Relaxed structures: Rb4In2S5

The amount of N in Rb4In2S5 was varied, by putting it in place of one S atom (site 3 of 5) in cells of 44 and 22 atoms. In each cell the atoms and the lattice relaxed.

Rb4In2S5 (P-1), relaxed in HSE06:
{"group": "P-1", "cell": {"a": 7.718, "b": 9.448, "c": 10.942, "alpha": 72.63, "beta": 71.15, "gamma": 85.45}, "sites": [["In", "2i", 0.3785, 0.9094, 0.6684], ["In", "2i", 0.4695, 0.4988, 0.1593], ["Rb", "2i", 0.001, 0.2919, 0.4188], ["Rb", "2i", 0.0448, 0.6908, 0.042], ["Rb", "2i", 0.2785, 0.9743, 0.1602], ["Rb", "2i", 0.3947, 0.3163, 0.5922], ["S", "2i", 0.2369, 0.0204, 0.8458], ["S", "2i", 0.245, 0.6081, 0.3133], ["S", "2i", 0.2904, 0.0243, 0.4567], ["S", "2i", 0.3079, 0.6384, 0.7283], ["S", "2i", 0.3275, 0.3476, 0.0632]]}

N substituting for S (site 3 of 5) in Rb4In2S5 (P-1), 5% N, spin-polarized, relaxed in HSE06:
44
Lattice="4.1363 -2.8947 -9.8727 6.9105 -9.3477 -0.0161 -8.4932 -9.4611 0.056" pbc="T T T"
Rb 3.6 -15.164 -9.58
Rb 4.438 -5.526 -9.457
S -1.347 -8.873 -9.299
S 6.371 -8.814 -9.207
S 9.592 -12.07 -8.408
S 2.054 -12.016 -8.291
In 0.136 -7.132 -8.288
In -0.503 -16.602 -8.218
Rb 5.747 -11.992 -8.161
Rb -1.425 -12.089 -8.128
S 1.53 -17.6 -7.175
S 2.106 -8.069 -7.094
S 5.857 -15.042 -6.781
S -1.544 -15.101 -6.665
In 0.879 -19.934 -6.587
In 1.601 -10.463 -6.512
Rb 1.882 -14.252 -5.868
Rb 2.163 -4.676 -5.873
Rb -2.445 -8.668 -5.675
Rb 5.043 -8.296 -5.749
N -0.23 -10.746 -5.384
S 7.254 -10.658 -5.317
S -4.622 -11.084 -4.525
S 3.045 -10.878 -4.473
Rb 0.294 -16.984 -4.033
Rb -2.558 -13.496 -4.038
Rb 5.196 -13.24 -4.04
Rb 1.016 -7.466 -3.93
In 0.737 -11.177 -3.474
In 1.751 -1.774 -3.249
S -3.399 -6.643 -3.112
S 4.185 -6.648 -3.059
S 0.367 -13.581 -2.829
S 1.136 -4.127 -2.641
S 0.245 -9.659 -1.664
In 2.347 -14.509 -1.632
Rb -3.428 -9.636 -1.558
Rb 3.808 -9.563 -1.486
In 3.127 -5.124 -1.535
S -6.94 -9.648 -1.421
S -3.79 -12.895 -0.559
S 3.863 -12.803 -0.609
Rb -1.833 -16.209 -0.394
Rb -1.128 -6.55 -0.343

N substituting for S (site 3 of 5) in Rb4In2S5 (P-1), 5% N, spin-polarized, relaxed in PBEsol:
44
Lattice="4.0198 -2.8641 -9.6917 6.835 -9.2213 0.0257 -8.3114 -9.2678 0.0037" pbc="T T T"
Rb 3.541 -14.968 -9.364
Rb 4.315 -5.488 -9.243
S -1.332 -8.768 -9.104
S 6.262 -8.744 -8.982
S 9.434 -11.934 -8.267
S 2.039 -11.837 -8.189
In 0.129 -6.975 -8.154
In -0.443 -16.3 -8.097
Rb -1.422 -11.897 -7.969
Rb 5.636 -11.833 -7.966
S 1.615 -17.271 -7.091
S 2.127 -7.893 -7.006
S 5.773 -14.801 -6.572
In 0.91 -19.594 -6.509
S -1.479 -14.832 -6.515
In 1.563 -10.273 -6.417
Rb 1.891 -13.998 -5.736
Rb 4.976 -8.189 -5.669
Rb 2.146 -4.591 -5.728
Rb -2.376 -8.543 -5.631
N -0.266 -10.63 -5.311
S 7.113 -10.513 -5.177
S -4.514 -10.865 -4.49
S 3.025 -10.695 -4.391
Rb 0.334 -16.722 -3.993
Rb -2.466 -13.202 -3.984
Rb 5.129 -13.015 -3.916
Rb 0.97 -7.357 -3.895
In 0.72 -11.021 -3.407
In 1.69 -1.755 -3.154
S 4.123 -6.56 -3.067
S -3.304 -6.55 -3.139
S 0.357 -13.423 -2.732
S 1.056 -4.105 -2.55
In 2.37 -14.321 -1.589
S 0.222 -9.495 -1.596
Rb -3.356 -9.439 -1.556
Rb 3.743 -9.381 -1.451
In 3.085 -5.072 -1.504
S -6.809 -9.432 -1.382
S -3.657 -12.622 -0.63
S 3.867 -12.564 -0.626
Rb -1.723 -15.898 -0.444
Rb -1.059 -6.407 -0.378

N substituting for S (site 3 of 5) in Rb4In2S5 (P-1), 5% N, spin-polarized, relaxed in r2SCAN:
44
Lattice="4.0463 -2.893 -9.7981 6.8816 -9.3168 0.0274 -8.3768 -9.3701 0.002" pbc="T T T"
Rb 3.551 -15.101 -9.456
Rb 4.325 -5.561 -9.34
S -1.348 -8.848 -9.214
S 6.315 -8.828 -9.105
S 2.026 -11.971 -8.254
S 9.536 -12.037 -8.322
In -0.463 -16.48 -8.193
In 0.118 -7.06 -8.243
Rb -1.494 -12.02 -8.08
Rb 5.689 -11.961 -8.083
S 1.587 -17.463 -7.16
S 2.094 -8.011 -7.071
S 5.815 -14.966 -6.66
In 0.913 -19.802 -6.565
S -1.513 -15.002 -6.622
In 1.558 -10.409 -6.483
Rb 1.941 -14.18 -5.803
Rb 2.215 -4.668 -5.78
Rb -2.402 -8.641 -5.685
Rb 4.995 -8.288 -5.734
N -0.268 -10.76 -5.344
S 7.169 -10.63 -5.24
S -4.563 -10.967 -4.53
S 3.032 -10.809 -4.452
Rb 0.296 -16.875 -4.034
Rb -2.465 -13.314 -4.048
Rb 5.165 -13.143 -3.968
Rb 0.919 -7.403 -3.937
In 0.741 -11.135 -3.432
In 1.691 -1.767 -3.202
S -3.325 -6.615 -3.136
S 4.14 -6.597 -3.106
S 0.388 -13.55 -2.765
S 1.081 -4.129 -2.581
In 2.388 -14.466 -1.596
Rb -3.384 -9.551 -1.554
S 0.245 -9.6 -1.632
Rb 3.828 -9.473 -1.473
In 3.107 -5.112 -1.528
S -6.905 -9.548 -1.431
S -3.694 -12.774 -0.627
S 3.876 -12.702 -0.612
Rb -1.735 -16.04 -0.455
Rb -1.056 -6.501 -0.377

N substituting for S (site 3 of 5) in Rb4In2S5 (P-1), 10% N, spin-polarized, relaxed in HSE06:
22
Lattice="7.6159 0.1122 -0.0535 0.8529 9.4216 -0.0419 3.524 2.9602 9.7978" pbc="T T T"
Rb 1.115 6.703 0.256
S 3 3.524 0.538
In 4.537 5.232 1.544
S 7.037 9.719 1.455
Rb 3.541 9.738 1.714
S 6.516 4.244 2.678
S 3.397 6.68 3.085
In 5.878 1.893 3.265
Rb 6.941 7.559 3.887
Rb 1.876 3.716 4.15
N 4.07 1.649 4.437
S 8.212 10.877 5.237
Rb 10.242 8.478 5.709
Rb 5.357 4.956 5.803
In 5.92 10.672 6.294
S 8.558 5.794 6.66
S 5.503 8.278 6.95
S 4.666 2.788 8.139
Rb 8.296 2.838 8.217
In 7.449 7.316 8.157
S 8.97 9.015 9.16
Rb 10.84 5.765 9.39

N substituting for S (site 3 of 5) in Rb4In2S5 (P-1), 10% N, spin-polarized, relaxed in PBEsol:
22
Lattice="7.4289 0.0682 0.017 0.7794 9.2689 -0.0188 3.5114 2.9095 9.689" pbc="T T T"
Rb 1.048 6.523 0.333
S 2.972 3.368 0.614
S 6.888 9.535 1.493
In 4.451 5.159 1.563
Rb 3.354 9.551 1.784
S 6.452 4.203 2.67
S 3.293 6.558 3.126
In 5.729 1.875 3.262
Rb 6.769 7.446 3.95
Rb 1.898 3.626 4.079
N 3.92 1.477 4.383
S 7.984 10.729 5.27
Rb 10.023 8.4 5.686
Rb 5.247 4.827 5.761
In 5.694 10.445 6.281
S 8.436 5.666 6.569
S 5.324 8.047 6.991
S 4.448 2.719 8.086
In 7.333 7.141 8.107
Rb 8.18 2.812 8.183
S 8.807 8.904 9.059
Rb 10.667 5.701 9.309

N substituting for S (site 3 of 5) in Rb4In2S5 (P-1), 10% N, spin-polarized, relaxed in r2SCAN:
22
Lattice="7.4929 0.068 0.0099 0.785 9.3722 -0.0197 3.5318 2.9417 9.7966" pbc="T T T"
Rb 1.044 6.607 0.337
S 2.984 3.428 0.6
S 6.952 9.643 1.53
In 4.474 5.208 1.573
Rb 3.345 9.662 1.751
S 6.454 4.223 2.71
S 3.319 6.631 3.127
In 5.777 1.869 3.302
Rb 6.86 7.493 3.979
Rb 1.9 3.668 4.128
N 3.964 1.504 4.456
S 8.043 10.849 5.317
Rb 10.109 8.502 5.729
Rb 5.25 4.908 5.826
In 5.762 10.569 6.359
S 8.496 5.739 6.664
S 5.391 8.16 7.05
S 4.515 2.744 8.16
In 7.385 7.227 8.194
Rb 8.265 2.831 8.281
S 8.867 8.981 9.17
Rb 10.75 5.756 9.409
